Relaxed structures from a DFT study of C on Al's site in AlF3 (R-3c)

They can include metastable forms and reference structures, such as a clean host or a free molecule. Learned potentials proposed many of the starting structures, and made any amorphous part.

A periodic cell (Al15CF48, atomic moments summing to 0.8 μB), relaxed in r2SCAN:
64
Lattice="-4.884 -8.4593 0 -9.768 0 0 -4.884 -2.8198 -8.323" pbc="T T T"
Al -17.063 -7.083 -8.319
C -14.103 -2.788 -8.153
F -9.036 -10.137 -7.404
F -13.712 -3.861 -7.385
F -14.243 -9.902 -7.284
F -16.067 -8.147 -7.266
F -11.154 -8.145 -7.271
F -8.752 -7.518 -7.29
F -13.6 -7.427 -7.253
F -11.784 -5.651 -7.256
F -6.916 -5.677 -7.295
F -8.805 -3.943 -7.255
F -11.209 -3.199 -7.302
F -6.43 -3.032 -7.177
Al -7.278 -4.197 -6.284
Al -14.63 -8.491 -6.237
Al -12.056 -4.275 -6.16
Al -9.809 -8.379 -6.148
F -12.618 -2.853 -5.253
F -15.658 -9.55 -5.208
F -10.776 -9.523 -5.198
F -8.365 -8.882 -5.239
F -13.203 -8.836 -5.195
F -15.019 -7.074 -5.201
F -10.166 -6.994 -5.152
F -13.182 -5.292 -5.23
F -8.248 -5.337 -5.209
F -5.829 -4.58 -5.248
F -10.648 -4.548 -5.166
F -7.793 -2.882 -5.107
Al -14.653 -5.647 -4.176
Al -9.61 -5.603 -4.108
Al -7.349 -1.462 -4.141
Al -12.181 -1.448 -4.147
F -6.335 -5.964 -3.205
F -11.186 -2.602 -3.218
F -11.811 -8.464 -3.09
F -6.898 -8.49 -3.146
F -13.584 -6.71 -3.129
F -8.702 -6.741 -3.096
F -11.119 -5.915 -3.136
F -4.441 -4.257 -3.125
F -9.237 -4.217 -3.078
F -6.287 -2.478 -3.112
F -3.841 -1.799 -3.12
F -8.758 -1.741 -3.082
Al -12.111 -6.973 -2.17
Al -4.864 -2.854 -2.078
Al -7.213 -7.073 -2.036
Al -9.799 -2.821 -2.042
F -5.778 -7.179 -1.135
F -10.772 -4.038 -1.074
F -10.375 -1.551 -1.087
F -8.308 -8.128 -1.039
F -10.806 -7.442 -1.048
F -12.631 -5.742 -1.011
F -7.771 -5.631 -1.049
F -5.89 -3.893 -1.027
F -8.343 -3.153 -0.983
F -3.453 -3.244 -1.036
F -5.269 -1.434 -1.048
F -13.232 -8.371 -0.875
Al -7.325 -4.262 -0.015
Al -4.83 -0.03 -0.012

A periodic cell (Al37CF114, atomic moments summing to 0.8 μB), relaxed in r2SCAN:
152
Lattice="0 0 -12.4844 7.326 9.8692 4.1615 12.21 -1.4099 -4.1615" pbc="T T T"
F 12.941 -0.233 -15.73
Al 12.144 1.505 -14.485
F 11.201 0.337 -13.556
F 13.598 1.018 -13.57
F 6.303 0.375 -13.521
F 8.764 1.077 -13.517
F 11.764 2.88 -13.49
F 16.105 5.288 -13.531
Al 4.9 0.014 -12.476
Al 9.752 -0.01 -12.477
Al 12.217 4.291 -12.449
C 0.531 0.068 -12.315
F 10.208 1.427 -11.473
F 8.35 3.167 -11.451
F 15.67 3.895 -11.452
F 10.799 -1.043 -11.442
F 3.431 -0.335 -11.439
F 8.334 -0.296 -11.4
F 5.284 1.417 -11.439
F 3.461 3.157 -11.44
F 13.217 3.185 -11.435
F 5.903 3.882 -11.438
F 10.777 3.932 -11.438
F 12.652 5.678 -11.425
F 15.611 7.37 -11.415
F 18.006 8.26 -11.297
Al 4.901 2.834 -10.381
Al 9.778 2.826 -10.412
Al 14.662 2.844 -10.404
Al 12.23 7.088 -10.397
Al 17.111 7.109 -10.425
F 2.038 -0.012 -9.381
F 11.83 0.01 -9.375
F 3.856 1.752 -9.371
F 8.77 1.754 -9.376
F 11.236 2.503 -9.411
F 9.365 4.228 -9.358
F 14.243 4.25 -9.368
F 6.327 5.872 -9.39
F 11.212 6.017 -9.357
F 16.101 5.992 -9.364
F 8.767 6.71 -9.377
F 6.909 -0.007 -9.332
F 13.665 1.768 -9.347
F 6.321 2.456 -9.349
F 4.455 4.215 -9.337
F 13.646 6.736 -9.347
F 16.596 8.438 -9.259
F 11.791 8.486 -9.346
Al 2.45 1.412 -8.315
Al 7.366 1.399 -8.297
Al 12.199 1.425 -8.331
Al 4.917 5.657 -8.313
Al 9.767 5.656 -8.348
Al 14.681 5.663 -8.331
F 10.733 1.117 -7.386
F 8.258 8.87 -7.381
F 3.476 0.349 -7.285
F 8.368 0.34 -7.264
F 13.234 0.354 -7.259
F 1.024 1.06 -7.299
F 5.915 1.071 -7.264
F 2.834 2.837 -7.304
F 7.771 2.838 -7.29
F 12.633 2.829 -7.287
F 5.906 4.572 -7.262
F 10.796 4.621 -7.283
F 15.675 4.572 -7.293
F 8.356 5.323 -7.286
F 13.252 5.299 -7.274
F 5.313 7.059 -7.278
F 10.165 7.102 -7.291
F 15.074 7.068 -7.273
F 13.217 8.817 -7.256
Al 7.356 4.249 -6.252
Al 0.008 -0.002 -6.24
Al 4.908 0.008 -6.221
Al 9.854 0.004 -6.205
Al 12.221 4.24 -6.249
Al 9.883 8.441 -6.166
Al 14.673 8.469 -6.221
F 11.292 -0.086 -5.293
F 8.753 7.434 -5.251
F 6.328 -0.331 -5.182
F 4.482 1.434 -5.198
F 14.231 1.361 -5.182
F 9.302 1.46 -5.224
F 6.364 3.167 -5.207
F 11.206 3.182 -5.207
F 3.904 3.902 -5.231
F 8.779 3.932 -5.195
F 13.635 3.852 -5.186
F 6.926 5.653 -5.205
F 11.826 5.655 -5.199
F 16.65 5.652 -5.225
F 13.676 7.389 -5.172
F 18.534 7.392 -5.218
F 6.318 8.126 -5.178
F 11.277 8.133 -5.165
F 16.104 8.122 -5.199
Al 9.774 2.816 -4.184
Al 14.662 2.81 -4.152
Al 4.937 2.858 -4.192
Al 17.112 7.049 -4.15
Al 7.318 7.064 -4.165
Al 12.267 7.033 -4.122
F 8.369 6 -3.153
F 2.807 0.011 -3.061
F 7.75 0.017 -3.103
F 10.814 1.727 -3.135
F 5.906 1.783 -3.119
F 13.214 2.378 -3.124
F 3.489 2.545 -3.15
F 8.365 2.494 -3.107
F 10.215 4.214 -3.108
F 15.048 4.203 -3.098
F 5.328 4.257 -3.137
F 13.239 5.955 -3.095
F 5.914 6.717 -3.104
F 10.801 6.703 -3.132
F 15.666 6.693 -3.127
F 12.646 8.447 -3.078
F 7.773 8.466 -3.126
F 17.53 8.45 -3.125
Al 2.502 1.502 -2.162
Al 7.343 1.427 -2.081
Al 9.779 5.641 -2.09
Al 14.682 5.644 -2.058
Al 4.887 5.655 -2.078
F 3.864 4.558 -1.052
F 8.761 4.587 -1.052
F 9.368 7.061 -1.062
F 3.819 1.059 -1.033
F 6.92 2.834 -1.038
F 13.647 4.582 -1.018
F 6.307 5.296 -1.036
F 11.212 5.332 -1.033
F 14.25 7.061 -1.04
F 11.195 8.845 -1.006
F 16.112 8.822 -1.021
F 8.77 9.543 -1.038
F 1.413 0.127 -0.868
Al 7.335 4.247 0.007
Al 9.752 8.454 0.006
Al 14.695 8.471 0.007
F 7.767 5.639 1.039
F 5.883 7.302 0.95
F 10.791 7.42 1.049
F 8.334 8.1 1.015
F 13.223 8.152 1.042
Al 7.279 7.056 2.088
F 6.779 8.353 3.055

A periodic cell (Al15CF48, charge +1), relaxed in r2SCAN:
64
Lattice="-4.884 -8.4593 0 -9.768 0 0 -4.884 -2.8198 -8.323" pbc="T T T"
C -5.044 -3.181 -7.867
F -9.348 -10.479 -7.678
F -14.252 -9.871 -7.257
F -16.063 -8.068 -7.302
F -11.2 -8.102 -7.324
F -8.787 -7.52 -7.323
F -13.634 -7.36 -7.269
F -11.838 -5.601 -7.255
F -6.967 -5.624 -7.298
F -11.217 -3.188 -7.282
F -6.273 -3.087 -7.254
F -14.07 -4.111 -7.234
F -8.746 -3.873 -7.23
Al -14.65 -8.443 -6.249
Al -9.864 -8.335 -6.192
Al -7.436 -4.358 -6.126
Al -12.032 -4.25 -6.119
F -10.783 -9.617 -5.39
F -8.423 -8.869 -5.29
F -5.899 -4.579 -5.256
F -15.696 -9.493 -5.217
F -13.216 -8.833 -5.236
F -15.038 -7.029 -5.216
F -10.304 -7.01 -5.176
F -8.36 -5.471 -5.162
F -13.192 -5.232 -5.188
F -7.747 -2.879 -5.176
F -12.596 -2.822 -5.219
F -10.645 -4.533 -5.117
Al -12.189 -9.851 -4.192
Al -7.324 -9.817 -4.157
Al -9.767 -5.716 -4.059
Al -4.889 -5.652 -4.126
F -11.646 -8.394 -3.333
F -6.427 -5.903 -3.25
F -6.291 -2.437 -3.163
F -6.925 -8.415 -3.138
F -8.804 -6.809 -3.078
F -13.62 -6.706 -3.127
F -11.219 -5.918 -3.087
F -9.23 -4.292 -3.117
F -4.491 -4.221 -3.122
F -11.133 -2.398 -3.077
F -3.838 -1.765 -3.128
F -8.743 -1.739 -3.122
Al -9.686 -2.906 -2.191
Al -12.177 -7.131 -2.084
Al -7.301 -6.97 -2.051
Al -4.893 -2.805 -2.087
F -12.872 -8.374 -1.184
F -10.639 -7.329 -1.097
F -5.918 -6.978 -1.094
F -7.923 -5.499 -1.117
F -5.967 -3.817 -1.056
F -8.241 -8.098 -0.959
F -12.572 -5.681 -1.036
F -10.772 -3.725 -1.042
F -3.484 -3.202 -1.036
F -8.412 -3.007 -0.978
F -5.249 -1.388 -1.044
F -10.161 -0.796 -0.76
Al -9.745 -8.427 -0.025
Al -12.216 -4.258 -0.039
Al -7.37 -4.202 -0.031

A periodic cell (Al15CF48, charge +1), relaxed in HSE06:
64
Lattice="-4.884 -8.4593 0 -9.768 0 0 -4.884 -2.8198 -8.323" pbc="T T T"
C -10.007 -10.952 -7.856
F -14.188 -3.564 -7.693
F -9.32 -9.953 -7.254
F -14.23 -9.893 -7.268
F -16.068 -8.084 -7.257
F -11.147 -8.054 -7.292
F -13.602 -7.447 -7.303
F -11.905 -5.555 -7.308
F -6.935 -5.604 -7.291
F -11.184 -3.187 -7.327
F -8.745 -7.42 -7.228
F -8.696 -3.862 -7.248
F -6.283 -2.66 -7.236
Al -14.641 -8.469 -6.252
Al -12.049 -4.213 -6.182
Al -9.824 -8.291 -6.119
Al -7.436 -4.377 -6.115
F -12.692 -2.773 -5.395
F -10.789 -9.507 -5.261
F -13.241 -5.176 -5.286
F -15.706 -9.494 -5.231
F -13.234 -8.856 -5.215
F -8.396 -8.775 -5.171
F -15.005 -7.037 -5.217
F -10.317 -6.94 -5.156
F -5.918 -4.618 -5.229
F -10.686 -4.496 -5.173
F -7.693 -2.883 -5.19
F -8.371 -5.431 -5.117
Al -14.606 -5.665 -4.156
Al -12.207 -1.44 -4.191
Al -9.83 -5.602 -4.053
Al -7.335 -1.402 -4.131
F -11.685 -8.396 -3.267
F -11.206 -2.628 -3.343
F -3.84 -1.809 -3.16
F -6.915 -8.487 -3.109
F -8.865 -6.777 -3.112
F -13.59 -6.701 -3.139
F -6.271 -6.104 -3.08
F -11.254 -5.89 -3.082
F -4.515 -4.25 -3.133
F -9.283 -4.249 -3.088
F -6.285 -2.439 -3.121
F -8.757 -1.773 -3.126
Al -7.445 -7.077 -2.188
Al -12.148 -7.105 -2.058
Al -9.85 -2.815 -2.091
Al -4.87 -2.821 -2.088
F -10.573 -1.593 -1.206
F -12.849 -8.291 -1.111
F -10.57 -7.327 -1.118
F -10.805 -4.032 -1.101
F -5.189 -1.383 -1.055
F -8.162 -8.124 -0.972
F -12.655 -5.732 -0.963
F -7.587 -5.73 -1.04
F -5.925 -3.824 -1.032
F -8.405 -3.195 -1.03
F -3.472 -3.233 -1.045
F -5.374 -7.728 -0.734
Al -9.72 -8.437 -0.028
Al -12.194 -4.27 -0.031
Al -7.351 -4.21 -0.039

A periodic cell (Al15CF48, net moment 1 μB), relaxed in HSE06:
64
Lattice="-4.884 -8.4593 0 -9.768 0 0 -4.884 -2.8198 -8.323" pbc="T T T"
C -4.882 -2.834 -7.783
F -9.268 -10.152 -7.323
F -14.249 -9.885 -7.281
F -16.083 -8.108 -7.281
F -11.175 -8.076 -7.295
F -8.768 -7.481 -7.279
F -13.63 -7.408 -7.283
F -6.963 -5.653 -7.294
F -11.856 -5.602 -7.276
F -8.681 -3.864 -7.28
F -13.907 -3.839 -7.321
F -11.168 -3.217 -7.295
F -6.122 -2.977 -7.32
Al -14.653 -8.468 -6.262
Al -9.837 -8.335 -6.162
Al -7.403 -4.359 -6.164
Al -12.066 -4.243 -6.163
F -10.795 -9.547 -5.302
F -5.877 -4.588 -5.299
F -12.635 -2.809 -5.301
F -15.697 -9.507 -5.237
F -13.23 -8.849 -5.237
F -8.404 -8.846 -5.244
F -15.029 -7.044 -5.237
F -13.219 -5.231 -5.239
F -7.679 -2.864 -5.244
F -10.238 -6.996 -5.139
F -8.362 -5.374 -5.137
F -10.705 -4.565 -5.138
Al -17.088 -9.869 -4.167
Al -14.648 -5.659 -4.165
Al -7.339 -1.417 -4.167
Al -9.767 -5.645 -4.007
F -11.721 -8.435 -3.258
F -6.379 -5.95 -3.259
F -11.207 -2.563 -3.257
F -6.932 -8.459 -3.167
F -13.621 -6.702 -3.166
F -8.756 -1.783 -3.169
F -3.86 -1.792 -3.152
F -8.764 -6.751 -3.072
F -11.225 -5.967 -3.071
F -9.315 -4.225 -3.071
F -4.502 -4.236 -3.148
F -6.296 -2.456 -3.149
Al -12.228 -7.134 -2.062
Al -7.25 -7.037 -2.062
Al -9.826 -2.772 -2.063
Al -4.886 -2.828 -2.097
F -13.007 -8.291 -1.129
F -10.689 -7.381 -1.084
F -5.861 -7.136 -1.127
F -7.808 -5.579 -1.084
F -10.809 -3.984 -1.085
F -10.435 -1.52 -1.129
F -8.265 -8.116 -1.007
F -12.658 -5.715 -1.008
F -5.934 -3.842 -1.05
F -3.483 -3.229 -1.049
F -8.382 -3.109 -1.007
F -5.238 -1.413 -1.048
Al -9.727 -8.441 -0.047
Al -12.208 -4.287 -0.048
Al -7.371 -4.216 -0.049

A periodic cell (Al15CF48, charge -1), relaxed in HSE06:
64
Lattice="-4.884 -8.4593 0 -9.768 0 0 -4.884 -2.8198 -8.323" pbc="T T T"
C -11.107 -10.361 -7.771
F -9.737 -9.94 -7.36
F -6.148 -3.258 -7.445
F -14.221 -9.873 -7.302
F -16.053 -8.118 -7.294
F -8.719 -7.48 -7.317
F -13.618 -7.395 -7.314
F -6.921 -5.674 -7.298
F -11.704 -5.622 -7.339
F -8.668 -3.857 -7.321
F -11.137 -3.166 -7.28
F -11.161 -7.923 -7.232
F -13.641 -4.087 -7.197
Al -14.62 -8.466 -6.273
Al -12.254 -4.243 -6.306
Al -9.784 -8.414 -6.231
Al -7.303 -4.289 -6.248
F -8.335 -8.874 -5.291
F -12.634 -2.82 -5.252
F -7.61 -2.822 -5.284
F -15.651 -9.51 -5.231
F -10.746 -9.491 -5.188
F -13.197 -8.824 -5.244
F -15.034 -7.068 -5.221
F -10.115 -7.035 -5.174
F -8.345 -5.275 -5.205
F -10.782 -4.583 -5.233
F -5.884 -4.64 -5.215
F -13.131 -5.365 -5.127
Al -12.188 -9.865 -4.172
Al -14.582 -5.68 -4.168
Al -12.186 -1.458 -4.203
Al -9.802 -5.6 -4.147
F -11.193 -2.589 -3.277
F -11.721 -8.456 -3.204
F -6.935 -8.473 -3.161
F -8.731 -1.804 -3.215
F -13.625 -6.744 -3.12
F -8.73 -6.665 -3.135
F -6.236 -6.065 -3.075
F -11.196 -6.004 -3.117
F -9.333 -4.227 -3.136
F -4.468 -4.243 -3.143
F -6.281 -2.479 -3.148
F -3.846 -1.775 -3.144
Al -7.346 -7.075 -2.106
Al -9.794 -2.789 -2.095
Al -4.86 -2.828 -2.103
Al -12.208 -7.133 -2.045
F -10.39 -1.52 -1.224
F -13.049 -8.191 -1.081
F -8.341 -8.136 -1.087
F -10.673 -7.362 -1.083
F -12.621 -5.663 -1.052
F -10.762 -3.991 -1.09
F -5.883 -3.889 -1.09
F -8.33 -3.186 -1.093
F -3.442 -3.194 -1.058
F -5.258 -1.425 -1.055
F -7.66 -5.657 -1.041
F -5.946 -7.555 -0.874
Al -12.17 -4.268 -0.055
Al -9.771 -8.458 -0.019
Al -7.323 -4.171 -0.031

A periodic cell (Al15CF48, charge -3, net moment 2 μB), relaxed in HSE06:
64
Lattice="-4.884 -8.4593 0 -9.768 0 0 -4.884 -2.8198 -8.323" pbc="T T T"
F -17.579 -10.028 -7.395
C -9.154 -9.955 -7.324
F -14.284 -9.893 -7.28
F -16.07 -8.054 -7.292
F -11.278 -8.129 -7.288
F -13.67 -7.408 -7.279
F -8.765 -7.292 -7.272
F -11.725 -5.748 -7.259
F -6.929 -5.637 -7.311
F -8.822 -3.96 -7.308
F -11.119 -3.32 -7.27
F -13.646 -4.182 -7.21
F -6.552 -2.992 -7.185
Al -14.686 -8.471 -6.264
Al -9.819 -8.506 -6.279
Al -12.284 -4.291 -6.282
Al -7.307 -4.169 -6.305
F -15.713 -9.518 -5.239
F -10.862 -9.541 -5.198
F -13.287 -8.838 -5.221
F -15.085 -7.073 -5.217
F -10.197 -7.062 -5.215
F -8.362 -5.276 -5.223
F -10.828 -4.622 -5.188
F -5.894 -4.588 -5.233
F -12.638 -2.865 -5.184
F -8.378 -8.749 -5.092
F -13.184 -5.376 -5.099
F -7.85 -2.875 -5.09
Al -4.916 -5.656 -4.179
Al -9.78 -5.647 -4.158
Al -7.375 -1.427 -4.161
Al -2.476 -1.43 -4.178
F -11.746 -8.429 -3.271
F -6.418 -5.947 -3.266
F -11.222 -2.555 -3.249
F -6.939 -8.492 -3.132
F -13.684 -6.702 -3.135
F -8.758 -6.71 -3.129
F -11.203 -6.034 -3.109
F -9.393 -4.227 -3.115
F -4.52 -4.24 -3.129
F -6.344 -2.484 -3.112
F -8.787 -1.756 -3.125
F -3.903 -1.795 -3.131
Al -12.271 -7.136 -2.061
Al -7.284 -7.053 -2.059
Al -4.918 -2.841 -2.094
Al -9.846 -2.76 -2.034
F -13.084 -8.335 -1.266
F -5.899 -7.13 -1.172
F -8.369 -8.116 -1.055
F -10.746 -7.404 -1.053
F -12.642 -5.63 -1.083
F -7.868 -5.591 -1.082
F -10.817 -3.996 -1.086
F -5.931 -3.902 -1.067
F -3.486 -3.178 -1.078
F -10.472 -1.531 -1.131
F -5.313 -1.427 -1.087
F -8.369 -3.169 -1.042
Al -7.369 -4.245 -0.019
Al -2.468 -4.226 -0.021
Al -4.891 -0.034 -0.015

A periodic cell (Al15CF48, charge +1), relaxed in DD-RSH-CAM:
64
Lattice="-4.884 -8.4593 0 -9.768 0 0 -4.884 -2.8198 -8.323" pbc="T T T"
C -10.019 -10.961 -7.835
F -14.137 -3.503 -7.692
F -14.384 -9.896 -7.275
F -15.995 -7.956 -7.265
F -11.079 -7.942 -7.29
F -13.527 -7.578 -7.311
F -12.036 -5.567 -7.288
F -7.047 -5.584 -7.313
F -11.142 -3.307 -7.349
F -9.415 -9.941 -7.247
F -8.676 -7.515 -7.204
F -8.657 -3.759 -7.225
F -6.248 -2.745 -7.2
Al -14.642 -8.468 -6.254
Al -12.06 -4.226 -6.184
Al -9.814 -8.293 -6.117
Al -7.444 -4.367 -6.12
F -12.577 -2.753 -5.417
F -10.857 -9.431 -5.29
F -13.293 -5.063 -5.258
F -15.779 -9.363 -5.233
F -13.302 -8.984 -5.227
F -14.86 -7.036 -5.227
F -5.975 -4.727 -5.238
F -10.761 -4.592 -5.16
F -7.592 -2.903 -5.161
F -8.468 -8.865 -5.142
F -10.209 -6.965 -5.121
F -8.432 -5.341 -5.132
Al -14.612 -5.663 -4.162
Al -12.206 -1.436 -4.193
Al -9.824 -5.605 -4.056
Al -7.335 -1.404 -4.14
F -11.13 -2.531 -3.365
F -11.798 -8.381 -3.297
F -3.771 -1.941 -3.166
F -7.035 -8.509 -3.081
F -8.8 -6.668 -3.093
F -13.533 -6.578 -3.138
F -6.228 -6.215 -3.113
F -11.188 -5.965 -3.066
F -4.667 -4.258 -3.126
F -9.374 -4.238 -3.106
F -6.217 -2.32 -3.126
F -8.682 -1.865 -3.113
Al -7.428 -7.07 -2.179
Al -12.148 -7.097 -2.074
Al -9.837 -2.82 -2.105
Al -4.872 -2.823 -2.089
F -10.449 -1.582 -1.212
F -12.927 -8.199 -1.141
F -10.612 -7.441 -1.147
F -10.876 -3.945 -1.136
F -5.052 -1.385 -1.062
F -7.444 -5.724 -1.049
F -5.991 -3.704 -1.028
F -8.461 -3.322 -1.032
F -3.542 -3.348 -1.044
F -8.2 -8.019 -0.945
F -12.535 -5.738 -0.947
F -5.436 -7.767 -0.689
Al -9.721 -8.445 -0.029
Al -12.193 -4.265 -0.033
Al -7.344 -4.213 -0.033

A periodic cell (Al15CF48, net moment 1 μB), relaxed in DD-RSH-CAM:
64
Lattice="-4.884 -8.4593 0 -9.768 0 0 -4.884 -2.8198 -8.323" pbc="T T T"
C -4.883 -2.833 -7.763
F -9.361 -10.142 -7.31
F -14.393 -9.889 -7.283
F -16.013 -7.983 -7.284
F -11.104 -7.984 -7.308
F -8.699 -7.576 -7.258
F -13.553 -7.533 -7.286
F -11.973 -5.613 -7.255
F -7.08 -5.637 -7.307
F -13.853 -3.761 -7.31
F -8.635 -3.755 -7.256
F -11.123 -3.326 -7.307
F -6.084 -3.06 -7.309
Al -14.653 -8.467 -6.262
Al -9.826 -8.333 -6.161
Al -7.411 -4.353 -6.162
Al -12.068 -4.255 -6.162
F -10.86 -9.459 -5.319
F -5.921 -4.689 -5.318
F -12.524 -2.795 -5.321
F -15.768 -9.385 -5.242
F -13.3 -8.976 -5.243
F -8.474 -8.937 -5.218
F -14.888 -7.042 -5.242
F -13.265 -5.124 -5.215
F -7.565 -2.88 -5.218
F -10.134 -7.003 -5.129
F -8.409 -5.283 -5.127
F -10.762 -4.65 -5.127
Al -17.088 -9.869 -4.17
Al -14.648 -5.66 -4.169
Al -7.337 -1.415 -4.17
Al -9.768 -5.647 -4.011
F -11.835 -8.413 -3.288
F -6.339 -6.056 -3.287
F -11.131 -2.476 -3.288
F -7.054 -8.474 -3.151
F -13.572 -6.588 -3.151
F -8.681 -1.885 -3.154
F -8.724 -6.666 -3.066
F -11.172 -6.042 -3.065
F -9.409 -4.234 -3.064
F -4.644 -4.237 -3.147
F -6.226 -2.335 -3.148
F -3.788 -1.916 -3.149
Al -12.225 -7.124 -2.072
Al -7.261 -7.038 -2.073
Al -9.819 -2.781 -2.073
Al -4.885 -2.828 -2.094
F -13.056 -8.205 -1.144
F -10.732 -7.484 -1.103
F -5.91 -7.218 -1.144
F -7.696 -5.563 -1.105
F -10.877 -3.894 -1.103
F -10.339 -1.52 -1.147
F -8.318 -8.011 -0.991
F -12.54 -5.722 -0.991
F -5.997 -3.728 -1.048
F -3.549 -3.342 -1.048
F -8.447 -3.209 -0.991
F -5.107 -1.414 -1.048
Al -9.732 -8.445 -0.046
Al -12.209 -4.281 -0.046
Al -7.365 -4.217 -0.046

A periodic cell (Al15CF48, charge -1), relaxed in DD-RSH-CAM:
64
Lattice="-4.884 -8.4593 0 -9.768 0 0 -4.884 -2.8198 -8.323" pbc="T T T"
C -11.144 -10.383 -7.752
F -9.857 -9.975 -7.368
F -6.175 -3.28 -7.418
F -14.364 -9.878 -7.303
F -15.983 -7.998 -7.295
F -11.07 -7.868 -7.274
F -8.647 -7.624 -7.321
F -13.539 -7.525 -7.307
F -7.053 -5.66 -7.308
F -11.854 -5.647 -7.315
F -8.634 -3.759 -7.309
F -11.088 -3.291 -7.295
F -13.599 -3.923 -7.148
Al -14.621 -8.472 -6.271
Al -7.307 -4.269 -6.258
Al -12.245 -4.242 -6.289
Al -9.78 -8.423 -6.235
F -8.409 -8.986 -5.276
F -7.502 -2.832 -5.261
F -15.722 -9.394 -5.229
F -10.817 -9.384 -5.204
F -13.267 -8.945 -5.24
F -14.909 -7.07 -5.223
F -9.983 -7.035 -5.197
F -8.392 -5.169 -5.212
F -10.825 -4.688 -5.233
F -5.944 -4.744 -5.231
F -12.483 -2.828 -5.225
F -13.197 -5.254 -5.129
Al -12.188 -9.871 -4.178
Al -14.592 -5.675 -4.174
Al -9.78 -5.607 -4.159
Al -12.181 -1.453 -4.193
F -11.12 -2.473 -3.264
F -11.837 -8.455 -3.219
F -6.21 -2.365 -3.152
F -8.653 -1.915 -3.201
F -7.042 -8.483 -3.137
F -13.541 -6.616 -3.147
F -8.655 -6.576 -3.147
F -6.177 -6.18 -3.079
F -11.113 -6.109 -3.136
F -9.445 -4.236 -3.131
F -4.604 -4.246 -3.144
F -3.781 -1.883 -3.139
Al -12.2 -7.117 -2.074
Al -7.339 -7.075 -2.097
Al -9.778 -2.789 -2.094
Al -4.862 -2.831 -2.104
F -10.251 -1.492 -1.225
F -13.14 -8.065 -1.128
F -8.402 -8.028 -1.085
F -10.74 -7.482 -1.093
F -12.471 -5.653 -1.072
F -7.548 -5.654 -1.058
F -10.821 -3.874 -1.09
F -5.948 -3.78 -1.087
F -8.388 -3.299 -1.079
F -3.512 -3.309 -1.055
F -5.135 -1.429 -1.056
F -6.017 -7.607 -0.819
Al -12.167 -4.266 -0.054
Al -7.318 -4.192 -0.029
Al -4.888 -0.005 -0.019

A periodic cell (Al15CF48, charge -3, net moment 2 μB), relaxed in DD-RSH-CAM:
64
Lattice="-4.884 -8.4593 0 -9.768 0 0 -4.884 -2.8198 -8.323" pbc="T T T"
F -17.574 -10.042 -7.392
F -14.428 -9.896 -7.281
C -9.122 -9.931 -7.299
F -11.186 -8.051 -7.325
F -16.031 -7.965 -7.285
F -13.606 -7.53 -7.282
F -7.026 -5.618 -7.34
F -8.794 -3.852 -7.277
F -11.111 -3.404 -7.309
F -8.711 -7.343 -7.246
F -11.832 -5.761 -7.234
F -13.62 -4.123 -7.171
F -6.504 -3.068 -7.139
Al -14.696 -8.476 -6.265
Al -9.806 -8.496 -6.27
Al -12.274 -4.279 -6.268
Al -7.318 -4.188 -6.287
F -10.922 -9.453 -5.239
F -15.782 -9.402 -5.23
F -13.353 -8.956 -5.228
F -14.954 -7.07 -5.229
F -10.128 -7.061 -5.215
F -8.407 -5.231 -5.227
F -10.85 -4.679 -5.2
F -5.952 -4.701 -5.236
F -12.538 -2.843 -5.197
F -13.221 -5.266 -5.073
F -7.743 -2.895 -5.062
F -8.444 -8.812 -5.044
Al -4.914 -5.657 -4.179
Al -9.785 -5.649 -4.164
Al -7.371 -1.424 -4.17
Al -2.476 -1.43 -4.169
F -11.843 -8.406 -3.308
F -6.373 -6.065 -3.283
F -11.151 -2.476 -3.271
F -7.047 -8.511 -3.103
F -13.638 -6.604 -3.13
F -8.729 -6.646 -3.134
F -11.164 -6.083 -3.113
F -9.461 -4.238 -3.12
F -4.659 -4.244 -3.124
F -6.272 -2.357 -3.118
F -3.834 -1.905 -3.12
F -8.709 -1.845 -3.107
Al -12.264 -7.114 -2.082
Al -7.303 -7.061 -2.067
Al -9.833 -2.78 -2.055
Al -4.918 -2.84 -2.095
F -13.125 -8.255 -1.304
F -5.95 -7.201 -1.183
F -10.389 -1.539 -1.166
F -10.79 -7.497 -1.084
F -12.555 -5.649 -1.058
F -7.763 -5.578 -1.105
F -10.877 -3.921 -1.102
F -6.001 -3.787 -1.07
F -3.551 -3.291 -1.079
F -5.191 -1.429 -1.081
F -8.418 -8.019 -1.027
F -8.436 -3.254 -1.015
Al -7.368 -4.247 -0.017
Al -2.472 -4.23 -0.021
Al -4.908 -0.032 -0.014
